Relaxed structures from a DFT study of Si on Se's site in GeSe2 (I-42d)

They can include metastable forms and reference structures, such as a clean host or a free molecule. Learned potentials proposed many of the starting structures, and made any amorphous part.

A periodic cell (Ge16Se31Si, charge -2), relaxed in r2SCAN+rVV10:
48
Lattice="-11.5864 0 0 0 -11.5864 0 -5.7932 -5.7932 9.6418" pbc="T T T"
Ge -11.555 -11.406 0.032
Ge -11.635 -6.244 0.213
Se -1.433 -1.497 1.004
Se -4.346 -10.095 1.124
Si -10.051 -9.812 1.097
Se -7.186 -7.157 1.126
Se -10.185 -4.507 1.077
Se -4.25 -4.311 1.212
Se -7.2 -1.408 1.159
Se -1.624 -7.144 1.683
Ge -11.61 -2.95 2.228
Ge -5.784 -8.643 2.345
Ge -5.709 -2.83 2.351
Ge -11.664 -8.765 2.527
Se -10.176 -13.067 3.436
Se -7.224 -10.092 3.539
Se -7.221 -4.299 3.466
Se -4.35 -12.962 3.623
Se -4.35 -7.267 3.611
Se -13.054 -4.228 3.595
Se -13.041 -10.226 3.795
Se -10.223 -7.264 3.797
Ge -8.694 -2.887 4.67
Ge -8.637 -8.665 4.814
Ge -14.427 -14.329 4.876
Ge -2.961 -8.756 4.884
Se -7.251 -13.037 5.868
Se -10.117 -4.338 5.881
Se -4.316 -4.322 5.884
Se -10.032 -10.148 6.041
Se -13.086 -7.204 5.957
Se -4.415 -10.031 6.147
Se -7.204 -7.285 6.096
Se -13.175 -12.888 6.187
Ge -8.644 -11.667 7.208
Ge -14.524 -5.769 7.168
Ge -8.683 -5.755 7.163
Ge -14.713 -11.529 7.678
Se -12.782 -10.043 8.235
Se -13.032 -15.896 8.332
Se -7.289 -15.88 8.335
Se -10.207 -7.181 8.312
Se -6.975 -10.495 8.411
Se -16.003 -7.139 8.369
Se -10.072 -13.038 8.482
Se -16.058 -13.876 9.109
Ge -11.598 -17.323 9.566
Ge -11.519 -11.474 9.573

A periodic cell (Ge16Se31Si), relaxed in r2SCAN+rVV10:
48
Lattice="-11.5864 0 0 0 -11.5864 0 -5.7932 -5.7932 9.6418" pbc="T T T"
Ge -5.776 -5.753 0.003
Ge -6.018 -11.508 0.215
Se -1.277 -7.284 1.131
Se -1.391 -1.431 1.139
Se -4.455 -10.079 1.228
Se -10.134 -4.31 1.155
Se -4.348 -4.31 1.212
Si -9.622 -10.713 1.294
Se -7.228 -7.148 1.265
Se -7.332 -1.511 1.373
Ge -11.209 -8.786 2.084
Ge -11.626 -2.927 2.365
Ge -5.778 -8.564 2.492
Ge -5.79 -2.935 2.487
Se -12.848 -10.069 3.403
Se -10.217 -13.061 3.626
Se -4.318 -13.053 3.629
Se -10.158 -7.227 3.583
Se -4.226 -7.176 3.597
Se -13.05 -4.381 3.575
Se -7.185 -10.002 3.739
Se -7.271 -4.355 3.687
Ge -14.253 -8.639 4.673
Ge -8.738 -14.469 4.846
Ge -14.447 -2.92 4.816
Ge -8.772 -8.612 4.861
Se -4.112 -10.153 5.817
Se -7.289 -13.013 6.014
Se -10.181 -10.153 6
Se -12.963 -7.12 6.021
Se -4.369 -4.337 5.984
Se -12.957 -13.153 6.075
Se -10.204 -4.303 6.061
Se -7.392 -7.241 6.18
Ge -14.376 -11.591 7.157
Ge -8.702 -11.542 7.225
Ge -14.666 -5.927 7.171
Ge -8.791 -5.714 7.336
Se -16.146 -7.457 8.11
Se -15.924 -12.959 8.32
Se -13.006 -10.126 8.411
Se -7.234 -10.095 8.389
Se -7.238 -15.973 8.508
Se -10.108 -12.992 8.474
Se -10.414 -7.055 8.493
Se -13.747 -15.998 8.941
Ge -5.774 -11.542 9.569
Ge -17.227 -5.87 9.551

A periodic cell (Ge16Se31Si, charge +2), relaxed in r2SCAN+rVV10:
48
Lattice="-11.5864 0 0 0 -11.5864 0 -5.7932 -5.7932 9.6418" pbc="T T T"
Ge -0.045 -5.793 0
Ge -5.748 -5.8 0.056
Ge -0.141 -11.118 0.189
Se -7.144 -1.496 1.075
Se -1.5 -1.274 1.149
Se -4.289 -10.167 1.225
Se -1.477 -7.298 1.155
Se -10.199 -4.296 1.177
Se -4.31 -4.298 1.238
Se -7.215 -7.241 1.257
Si -8.699 -11.408 1.971
Ge -11.748 -9.101 2.028
Ge -11.641 -2.764 2.253
Ge -5.749 -8.713 2.386
Ge -5.708 -2.913 2.529
Se -10.124 -7.705 3.124
Se -10.056 -12.925 3.556
Se -13.172 -10.206 3.606
Se -7.274 -4.329 3.57
Se -12.959 -4.179 3.603
Se -4.359 -12.951 3.666
Se -7.114 -10.322 3.717
Se -4.411 -7.267 3.677
Ge -8.82 -8.852 4.727
Ge -8.632 -14.466 4.838
Ge -14.469 -14.399 4.842
Ge -14.429 -8.615 4.853
Se -7.373 -7.308 5.825
Se -10.168 -4.366 5.859
Se -7.26 -12.972 6.039
Se -10.228 -10.2 6.035
Se -4.335 -4.277 6.011
Se -13.042 -12.986 6.077
Se -13.042 -7.123 6.075
Se -4.269 -9.96 6.194
Ge -8.725 -5.815 7.105
Ge -8.736 -11.578 7.283
Ge -14.462 -11.53 7.309
Ge -14.515 -5.682 7.282
Se -7.398 -15.831 8.281
Se -7.263 -10.121 8.432
Se -10.189 -7.209 8.351
Se -13.087 -15.802 8.52
Se -15.926 -12.997 8.467
Se -10.139 -13.049 8.476
Se -12.977 -10.131 8.523
Se -16.014 -6.872 8.714
Ge -11.518 -17.247 9.529

A periodic cell (Ge16Se31Si, charge -1, atomic moments summing to 0.7 μB), relaxed in r2SCAN+rVV10:
48
Lattice="-11.5864 0 0 0 -11.5864 0 -5.7932 -5.7932 9.6418" pbc="T T T"
Ge -5.733 -5.756 0.035
Ge -0.178 -6.002 0.217
Si -9.959 -9.492 0.827
Se -1.28 -1.314 1.072
Se -4.386 -10.156 1.187
Se -7.219 -7.212 1.201
Se -10.194 -4.459 1.172
Se -7.224 -1.46 1.197
Se -4.287 -4.348 1.283
Se -1.69 -7.084 1.624
Ge -11.55 -2.843 2.291
Ge -11.647 -8.661 2.367
Ge -5.85 -8.739 2.405
Ge -5.75 -2.867 2.418
Se -10.086 -13.027 3.517
Se -4.33 -12.974 3.606
Se -13.013 -10.184 3.608
Se -7.309 -10.17 3.592
Se -7.215 -4.319 3.595
Se -12.997 -4.21 3.573
Se -4.427 -7.354 3.692
Se -10.219 -7.247 3.732
Ge -14.42 -14.376 4.817
Ge -2.91 -8.813 4.833
Ge -8.734 -8.705 4.803
Ge -8.69 -2.892 4.781
Se -13.052 -7.274 5.928
Se -4.27 -4.309 5.948
Se -7.255 -13.039 5.996
Se -10.129 -10.197 6.021
Se -7.292 -7.29 6.037
Se -10.162 -4.328 5.956
Se -12.984 -13.016 6.074
Se -4.275 -10.233 6.117
Ge -14.462 -5.827 7.141
Ge -8.688 -11.619 7.242
Ge -8.737 -5.801 7.189
Ge -14.458 -11.694 7.466
Se -12.954 -15.982 8.3
Se -7.325 -15.907 8.311
Se -15.961 -7.164 8.348
Se -7.142 -10.284 8.443
Se -12.913 -10.114 8.44
Se -10.14 -7.263 8.426
Se -10.109 -13.043 8.485
Se -16.283 -13.57 8.813
Ge -17.223 -17.094 9.558
Ge -11.59 -5.824 9.604

A periodic cell (Ge16Se31Si, charge +1, atomic moments summing to 0.7 μB), relaxed in r2SCAN+rVV10:
48
Lattice="-11.5864 0 0 0 -11.5864 0 -5.7932 -5.7932 9.6418" pbc="T T T"
Ge -5.771 -5.819 0.046
Ge -0.071 -5.779 0.049
Ge -11.363 -11.233 0.102
Se -7.203 -1.507 1.07
Se -1.373 -1.229 1.068
Se -4.342 -10.177 1.21
Se -7.25 -7.264 1.238
Se -10.181 -4.285 1.182
Se -4.333 -4.319 1.228
Se -1.456 -7.228 1.274
Si -8.828 -11.417 1.962
Ge -11.57 -8.993 2.091
Ge -11.65 -2.759 2.236
Ge -5.781 -8.718 2.387
Ge -5.732 -2.911 2.498
Se -10.21 -7.44 3.438
Se -13.182 -10.174 3.515
Se -4.334 -12.969 3.612
Se -10.073 -12.936 3.58
Se -7.271 -4.316 3.595
Se -12.935 -4.172 3.619
Se -7.241 -10.25 3.681
Se -4.458 -7.284 3.696
Ge -14.465 -14.403 4.839
Ge -14.425 -8.662 4.802
Ge -8.837 -8.712 4.823
Ge -8.624 -14.45 4.867
Se -12.989 -7.103 5.882
Se -10.134 -4.351 5.917
Se -7.307 -7.326 5.995
Se -4.333 -4.296 5.971
Se -13.055 -12.978 6.091
Se -7.24 -12.966 6.062
Se -10.219 -10.185 6.053
Se -4.289 -9.975 6.176
Ge -14.509 -5.806 7.153
Ge -8.67 -5.769 7.191
Ge -8.727 -11.561 7.289
Ge -14.506 -11.549 7.308
Se -10.236 -7.187 8.32
Se -16.021 -7.146 8.333
Se -7.31 -15.888 8.4
Se -7.264 -10.108 8.45
Se -13.238 -15.891 8.545
Se -10.12 -13.051 8.489
Se -15.968 -12.995 8.488
Se -13.005 -10.156 8.518
Ge -11.581 -17.261 9.52

A periodic cell (Ge16Se31Si, charge -4), relaxed in r2SCAN+rVV10:
48
Lattice="-11.5864 0 0 0 -11.5864 0 -5.7932 -5.7932 9.6418" pbc="T T T"
Ge -11.649 -6.123 0.155
Ge -11.45 -11.363 0.316
Ge -5.78 -5.586 0.355
Si -9.602 -9.374 0.867
Se -1.486 -1.631 0.951
Se -4.501 -10.082 1.093
Se -7.762 -7.588 1.072
Se -10.188 -4.491 1.143
Se -3.971 -3.933 1.052
Se -7.125 -1.378 1.181
Se -1.509 -7.109 1.692
Ge -6.12 -8.768 2.286
Ge -11.665 -2.945 2.274
Ge -5.503 -2.752 2.311
Ge -11.417 -8.66 2.444
Se -7.093 -4.306 3.283
Se -10.114 -13.08 3.39
Se -4.558 -7.32 3.383
Se -12.987 -10.14 3.543
Se -7.364 -10.267 3.647
Se -4.338 -12.872 3.755
Se -12.981 -4.24 3.751
Se -10.23 -7.261 4.023
Ge -3.021 -8.748 4.645
Ge -8.58 -2.924 4.569
Ge -14.398 -14.293 4.923
Ge -8.649 -8.736 4.927
Se -13.198 -7.193 5.764
Se -9.993 -4.329 5.836
Se -7.254 -13.09 5.877
Se -4.32 -4.292 5.91
Se -4.325 -10.04 6.03
Se -7.176 -7.33 6.145
Se -13.136 -12.875 6.245
Se -10.062 -10.181 6.158
Ge -14.577 -5.84 7.136
Ge -8.626 -5.755 7.206
Ge -8.717 -11.777 7.294
Ge -14.579 -11.379 7.725
Se -12.974 -15.952 8.126
Se -10.247 -7.213 8.182
Se -7.005 -10.461 8.318
Se -12.667 -9.968 8.31
Se -7.269 -15.939 8.457
Se -15.963 -7.128 8.479
Se -10.091 -12.985 8.684
Se -16.333 -13.808 8.804
Ge -11.611 -5.773 9.457

A periodic cell (Ge16Se31Si, charge -3, atomic moments summing to 0.6 μB), relaxed in r2SCAN+rVV10:
48
Lattice="-11.5864 0 0 0 -11.5864 0 -5.7932 -5.7932 9.6418" pbc="T T T"
Ge -0.099 -6.054 0.153
Ge -5.77 -5.646 0.228
Ge -11.421 -11.355 0.28
Si -9.648 -9.295 0.789
Se -7.66 -7.523 1.037
Se -1.454 -1.596 0.997
Se -4.484 -10.099 1.1
Se -4.071 -4.06 1.138
Se -10.188 -4.484 1.165
Se -7.156 -1.404 1.199
Se -1.551 -7.104 1.64
Ge -6.089 -8.777 2.281
Ge -11.645 -2.931 2.298
Ge -11.441 -8.618 2.409
Ge -5.576 -2.779 2.362
Se -10.113 -13.076 3.437
Se -4.561 -7.346 3.426
Se -7.13 -4.289 3.412
Se -12.972 -10.132 3.516
Se -7.391 -10.239 3.621
Se -4.33 -12.904 3.741
Se -12.98 -4.256 3.735
Se -10.245 -7.223 3.984
Ge -2.99 -8.769 4.659
Ge -8.623 -2.912 4.659
Ge -14.406 -14.336 4.911
Ge -8.67 -8.696 4.894
Se -13.172 -7.221 5.789
Se -7.244 -13.06 5.906
Se -10.036 -4.33 5.916
Se -4.319 -4.306 5.939
Se -4.29 -10.098 6.048
Se -10.075 -10.176 6.101
Se -7.186 -7.305 6.114
Se -13.086 -12.92 6.196
Ge -14.568 -5.865 7.143
Ge -8.625 -5.761 7.227
Ge -8.696 -11.714 7.263
Ge -14.509 -11.457 7.638
Se -12.973 -15.992 8.161
Se -10.204 -7.237 8.243
Se -7.037 -10.38 8.332
Se -12.684 -9.986 8.306
Se -7.251 -15.936 8.453
Se -15.976 -7.151 8.465
Se -10.074 -12.991 8.624
Se -16.305 -13.679 8.746
Ge -11.603 -5.807 9.492

A periodic cell (Ge16Se31Si, charge +2), relaxed in r2SCAN+rVV10:
48
Lattice="-11.5864 0 0 0 -11.5864 0 -5.7932 -5.7932 9.6418" pbc="T T T"
Ge -0.204 -11.259 0.232
Ge -0.164 -5.875 0.17
Si -8.83 -8.777 0.907
Se -4.24 -10.117 1.123
Se -7.161 -1.441 1.145
Se -1.654 -7.368 1.246
Se -1.533 -1.411 1.179
Se -10.277 -4.394 1.278
Se -4.326 -4.416 1.273
Se -7.076 -7.144 1.485
Ge -11.942 -9.227 2.05
Ge -11.689 -2.852 2.414
Ge -5.751 -2.859 2.414
Ge -5.645 -8.85 2.501
Se -10.162 -7.767 2.997
Se -7.295 -10.306 3.406
Se -7.262 -4.279 3.545
Se -10.217 -13 3.583
Se -4.37 -12.996 3.659
Se -13.099 -4.295 3.656
Se -13.181 -10.325 3.753
Se -4.345 -7.351 3.769
Ge -8.699 -8.846 4.67
Ge -8.749 -2.883 4.745
Ge -2.972 -14.465 4.866
Ge -14.464 -8.751 4.982
Se -7.302 -7.296 5.792
Se -10.163 -4.473 5.823
Se -7.327 -13.044 6.003
Se -10.166 -10.156 5.966
Se -13.095 -13.084 6.138
Se -4.41 -4.334 6.07
Se -13.102 -7.236 6.185
Se -4.364 -10.095 6.284
Ge -8.716 -5.867 7.087
Ge -8.733 -11.595 7.214
Ge -14.525 -5.674 7.338
Ge -14.489 -11.622 7.355
Se -12.851 -15.855 8.335
Se -7.36 -15.91 8.288
Se -10.216 -13.045 8.371
Se -7.236 -10.22 8.45
Se -10.118 -7.273 8.376
Se -13.116 -10.128 8.565
Se -15.922 -13.124 8.684
Se -15.892 -6.853 8.89
Ge -11.535 -11.522 9.581
Ge -11.499 -5.798 9.601

A periodic cell (Ge16Se31Si, charge +2), relaxed in r2SCAN+rVV10:
48
Lattice="-11.5864 0 0 0 -11.5864 0 -5.7932 -5.7932 9.6418" pbc="T T T"
Ge -5.674 -11.586 0.018
Ge -0.081 -5.882 0.113
Ge -0.179 -11.208 0.284
Si -8.695 -8.88 0.669
Se -7.145 -1.463 1.149
Se -4.205 -10.114 1.161
Se -1.557 -7.39 1.178
Se -10.224 -4.377 1.227
Se -4.3 -4.434 1.233
Se -1.496 -1.402 1.179
Se -7.076 -7.183 1.382
Ge -11.823 -9.181 2.103
Ge -11.654 -2.867 2.386
Ge -5.726 -2.896 2.395
Ge -5.637 -8.822 2.497
Se -10.197 -7.674 3.117
Se -7.31 -10.271 3.37
Se -7.226 -4.325 3.534
Se -10.166 -13.037 3.563
Se -4.347 -13.017 3.624
Se -13.065 -4.331 3.612
Se -13.162 -10.262 3.745
Se -4.348 -7.29 3.74
Ge -8.731 -8.822 4.657
Ge -8.712 -2.92 4.738
Ge -2.925 -2.89 4.811
Ge -14.448 -8.68 4.955
Se -7.281 -7.343 5.83
Se -10.128 -4.51 5.819
Se -7.278 -13.073 5.972
Se -10.146 -10.184 5.96
Se -13.045 -13.081 6.059
Se -4.384 -4.306 6.05
Se -4.319 -10.073 6.233
Se -13.094 -7.185 6.211
Ge -8.674 -5.884 7.103
Ge -8.688 -11.614 7.175
Ge -14.427 -11.604 7.275
Ge -14.544 -5.648 7.348
Se -7.347 -15.902 8.304
Se -10.156 -13.069 8.348
Se -12.865 -15.797 8.401
Se -7.18 -10.24 8.4
Se -10.146 -7.254 8.367
Se -13.055 -10.128 8.509
Se -15.864 -13.12 8.554
Se -15.868 -6.808 8.93
Ge -11.495 -11.546 9.529

A periodic cell (Ge16Se31Si, charge +1, atomic moments summing to 0.6 μB), relaxed in r2SCAN+rVV10:
48
Lattice="-11.5864 0 0 0 -11.5864 0 -5.7932 -5.7932 9.6418" pbc="T T T"
Ge -11.586 -5.716 0.013
Ge -11.218 -11.55 0.138
Si -9.679 -9.717 1.13
Se -7.232 -7.117 1.089
Se -4.408 -10.173 1.196
Se -1.395 -7.218 1.193
Se -4.286 -4.351 1.216
Se -10.084 -4.323 1.201
Se -7.195 -1.526 1.166
Se -1.24 -1.323 1.273
Ge -5.924 -8.708 2.222
Ge -11.426 -8.511 2.42
Ge -11.517 -2.897 2.445
Ge -5.731 -2.914 2.418
Se -7.952 -10.055 3.03
Se -12.923 -10.051 3.514
Se -4.262 -13.053 3.576
Se -4.534 -7.394 3.617
Se -12.964 -4.343 3.633
Se -10.092 -13.047 3.677
Se -7.187 -4.321 3.653
Se -10.264 -6.971 3.81
Ge -2.882 -8.744 4.737
Ge -8.881 -8.547 4.824
Ge -14.436 -2.916 4.816
Ge -8.575 -14.423 4.869
Se -13.069 -7.225 5.918
Se -7.147 -12.875 5.957
Se -4.286 -10.197 5.976
Se -10.169 -10.118 6.03
Se -7.207 -7.331 5.99
Se -4.338 -4.353 5.983
Se -12.99 -13.088 6.052
Se -9.943 -4.283 6.186
Ge -14.433 -11.625 7.216
Ge -8.629 -11.505 7.199
Ge -14.532 -5.86 7.165
Ge -8.501 -5.798 7.31
Se -15.977 -12.996 8.426
Se -10.069 -12.969 8.391
Se -13.02 -10.111 8.377
Se -7.203 -10.061 8.428
Se -15.911 -7.321 8.382
Se -10.069 -7.226 8.41
Se -13.171 -16.001 8.522
Se -7.022 -15.975 8.543
Ge -11.511 -11.502 9.565
Ge -11.578 -5.858 9.602

A periodic cell (Ge16Se31Si, charge +1, atomic moments summing to 0.6 μB), relaxed in r2SCAN+rVV10:
48
Lattice="-11.5864 0 0 0 -11.5864 0 -5.7932 -5.7932 9.6418" pbc="T T T"
Ge -5.747 -5.871 0.122
Ge -5.854 -0.055 0.09
Ge -0.123 -5.834 0.175
Si -9.91 -9.43 0.531
Se -1.204 -1.215 1.139
Se -10.129 -4.4 1.208
Se -7.275 -1.548 1.244
Se -4.418 -10.186 1.262
Se -4.329 -4.391 1.289
Se -7.232 -7.247 1.359
Se -1.532 -7.229 1.41
Ge -11.528 -2.828 2.337
Ge -11.441 -8.627 2.365
Ge -5.859 -8.796 2.518
Ge -5.793 -2.939 2.47
Se -12.876 -10.19 3.544
Se -12.994 -4.271 3.518
Se -10.12 -13.039 3.641
Se -4.328 -13.044 3.606
Se -7.444 -10.193 3.589
Se -7.246 -4.35 3.702
Se -4.363 -7.454 3.782
Se -10.173 -7.198 3.77
Ge -14.447 -2.903 4.778
Ge -8.703 -14.485 4.884
Ge -14.358 -8.874 4.851
Ge -8.77 -8.71 4.905
Se -4.298 -4.388 5.941
Se -12.961 -7.306 5.984
Se -12.951 -13.188 6.096
Se -7.269 -13.013 6.061
Se -4.228 -10.338 6.116
Se -10.201 -10.168 6.129
Se -7.294 -7.316 6.115
Se -10.184 -4.354 6.054
Ge -14.477 -5.899 7.118
Ge -8.736 -5.812 7.248
Ge -14.386 -11.811 7.326
Ge -8.729 -11.609 7.289
Se -15.967 -7.277 8.289
Se -7.286 -15.92 8.367
Se -7.192 -10.203 8.45
Se -16.167 -13.292 8.536
Se -10.111 -13.086 8.527
Se -10.195 -7.225 8.487
Se -13.229 -16.008 8.558
Se -13.074 -10.307 8.557
Ge -17.157 -17.176 9.447

A periodic cell (Ge16Se31Si), relaxed in r2SCAN+rVV10:
48
Lattice="-11.5864 0 0 0 -11.5864 0 -5.7932 -5.7932 9.6418" pbc="T T T"
Ge -5.927 -11.457 0.042
Se -1.506 -1.463 1.03
Se -4.42 -10.076 1.206
Se -1.257 -7.363 1.194
Se -7.212 -7.148 1.232
Se -10.162 -4.304 1.164
Se -4.332 -4.306 1.157
Se -7.254 -1.473 1.188
Si -9.686 -10.809 1.534
Ge -11.273 -8.873 2.288
Ge -11.701 -2.885 2.275
Ge -5.759 -2.876 2.383
Ge -5.779 -8.584 2.452
Se -10.283 -12.928 3.493
Se -12.953 -10.109 3.548
Se -4.317 -13.011 3.571
Se -10.155 -7.216 3.63
Se -4.263 -7.188 3.594
Se -13.029 -4.34 3.576
Se -7.288 -4.267 3.557
Se -7.187 -10.014 3.712
Ge -8.693 -14.34 4.715
Ge -14.367 -8.66 4.748
Ge -2.898 -2.898 4.78
Ge -8.709 -8.577 4.867
Se -7.256 -12.934 5.938
Se -4.23 -10.147 5.927
Se -10.126 -4.204 5.942
Se -13.008 -13.106 6.022
Se -10.119 -10.098 6.038
Se -12.996 -7.148 5.993
Se -4.367 -4.33 5.956
Se -7.294 -7.185 6.123
Ge -14.422 -11.592 7.178
Ge -8.685 -11.55 7.232
Ge -14.603 -5.864 7.175
Ge -8.692 -5.616 7.23
Se -16.094 -7.36 8.169
Se -15.906 -13.009 8.371
Se -10.105 -13.025 8.434
Se -13.007 -10.131 8.392
Se -7.207 -10.145 8.426
Se -10.291 -7.002 8.352
Se -7.19 -15.898 8.493
Se -13.48 -15.93 8.699
Ge -17.357 -11.61 9.619
Ge -11.554 -11.558 9.6
Ge -17.262 -5.834 9.621

A periodic cell (Ge16Se31Si), relaxed in r2SCAN+rVV10:
48
Lattice="-11.5864 0 0 0 -11.5864 0 -5.7932 -5.7932 9.6418" pbc="T T T"
Ge -5.893 -11.463 0.011
Ge -11.576 -5.878 0.039
Ge -11.502 -0.061 0.059
Se -1.572 -1.511 1.022
Se -4.407 -10.094 1.226
Se -7.211 -7.174 1.239
Se -10.191 -4.33 1.201
Se -4.329 -4.326 1.156
Se -7.239 -1.472 1.153
Se -1.263 -7.443 1.252
Si -9.739 -10.891 1.679
Ge -11.754 -2.902 2.276
Ge -11.313 -8.952 2.409
Ge -5.76 -2.879 2.357
Ge -5.777 -8.604 2.462
Se -10.346 -12.894 3.495
Se -7.304 -4.259 3.53
Se -4.332 -13.032 3.584
Se -13.023 -10.145 3.638
Se -4.281 -7.2 3.621
Se -13.042 -4.344 3.623
Se -7.186 -10.032 3.727
Se -10.17 -7.256 3.675
Ge -8.68 -14.318 4.693
Ge -14.434 -8.68 4.815
Ge -2.931 -2.912 4.817
Ge -8.685 -8.584 4.9
Se -7.249 -12.934 5.938
Se -10.094 -4.197 5.931
Se -13.038 -13.103 6.035
Se -4.302 -10.158 6.001
Se -13.029 -7.185 6.025
Se -4.398 -4.349 5.987
Se -10.099 -10.108 6.067
Se -7.259 -7.185 6.14
Ge -14.459 -11.608 7.209
Ge -14.588 -5.846 7.208
Ge -8.655 -5.607 7.236
Ge -8.689 -11.585 7.258
Se -16.069 -7.333 8.244
Se -10.25 -7.015 8.333
Se -10.121 -13.063 8.439
Se -15.906 -13.043 8.423
Se -13.023 -10.154 8.409
Se -7.178 -15.892 8.536
Se -7.214 -10.207 8.48
Se -13.355 -15.912 8.605
Ge -11.559 -11.582 9.607

A periodic cell (Ge16Se31Si, charge -1, atomic moments summing to 0.7 μB), relaxed in r2SCAN+rVV10:
48
Lattice="-11.5864 0 0 0 -11.5864 0 -5.7932 -5.7932 9.6418" pbc="T T T"
Ge -11.505 -0.111 0.023
Se -4.299 -10.132 1.242
Se -7.138 -7.198 1.245
Se -1.368 -7.23 1.15
Se -10.185 -4.313 1.176
Se -4.349 -4.328 1.23
Se -7.206 -1.445 1.188
Si -9.737 -10.653 1.329
Se -1.461 -1.465 1.253
Ge -11.287 -8.746 2.092
Ge -5.659 -8.644 2.432
Ge -11.636 -2.927 2.437
Ge -5.831 -2.885 2.415
Se -12.831 -9.995 3.535
Se -10.139 -7.207 3.547
Se -4.341 -13.051 3.612
Se -7.168 -10.046 3.623
Se -4.23 -7.176 3.634
Se -13.056 -4.386 3.639
Se -7.289 -4.36 3.597
Se -10.195 -13.084 3.675
Ge -14.26 -8.566 4.78
Ge -8.7 -8.613 4.757
Ge -8.725 -2.936 4.844
Ge -2.937 -2.941 4.825
Se -10.117 -10.132 5.932
Se -4.124 -10.132 5.861
Se -4.487 -4.363 5.897
Se -7.271 -13.051 6.008
Se -7.251 -7.235 5.987
Se -13.034 -13.196 6.118
Se -10.119 -4.391 6.092
Se -13.053 -7.036 6.211
Ge -14.408 -11.588 7.198
Ge -8.686 -11.545 7.175
Ge -14.813 -5.811 7.306
Ge -8.655 -5.835 7.299
Se -16.207 -7.449 8.196
Se -10.113 -12.99 8.408
Se -15.97 -12.935 8.363
Se -13 -10.122 8.412
Se -7.26 -10.075 8.354
Se -7.183 -16.008 8.482
Se -10.054 -7.262 8.53
Se -14.136 -15.836 9.07
Ge -11.635 -17.252 9.542
Ge -11.544 -11.548 9.621
Ge -5.842 -11.518 9.584

A periodic cell (Ge16Se31Si, charge -3, atomic moments summing to 0.7 μB), relaxed in r2SCAN+rVV10:
48
Lattice="-11.5864 0 0 0 -11.5864 0 -5.7932 -5.7932 9.6418" pbc="T T T"
Ge -11.567 -11.366 0.032
Ge -11.683 -6.212 0.188
Se -1.44 -1.456 1.016
Se -4.406 -10.064 1.117
Si -10.044 -9.757 1.06
Se -7.147 -7.15 1.097
Se -10.236 -4.484 1.07
Se -4.037 -4.556 1.244
Se -7.419 -1.128 1.241
Se -1.651 -7.113 1.682
Ge -5.73 -2.831 2.118
Ge -11.629 -2.913 2.25
Ge -5.801 -8.619 2.372
Ge -11.662 -8.72 2.5
Se -7.249 -4.307 3.418
Se -10.174 -13.068 3.468
Se -4.396 -12.934 3.56
Se -7.245 -10.044 3.597
Se -13.056 -4.169 3.637
Se -4.381 -7.249 3.664
Se -13.054 -10.159 3.77
Se -10.233 -7.226 3.786
Ge -8.68 -2.947 4.646
Ge -2.905 -14.227 4.832
Ge -8.668 -8.62 4.84
Ge -2.972 -8.727 4.913
Se -7.245 -13.051 5.817
Se -4.339 -4.273 5.844
Se -10.165 -4.312 5.924
Se -10.033 -10.161 6.021
Se -13.1 -7.165 5.971
Se -13.171 -12.876 6.177
Se -4.358 -10.031 6.207
Se -7.274 -7.235 6.154
Ge -14.55 -5.7 7.142
Ge -8.642 -11.708 7.162
Ge -8.769 -5.729 7.232
Ge -14.623 -11.493 7.744
Se -13.034 -15.809 8.24
Se -10.13 -13.1 8.328
Se -16.039 -7.077 8.328
Se -7.339 -15.856 8.373
Se -7.015 -10.484 8.372
Se -12.718 -9.989 8.375
Se -10.271 -7.154 8.413
Se -16.104 -13.839 9.074
Ge -11.739 -17.268 9.594
Ge -11.389 -11.495 9.588
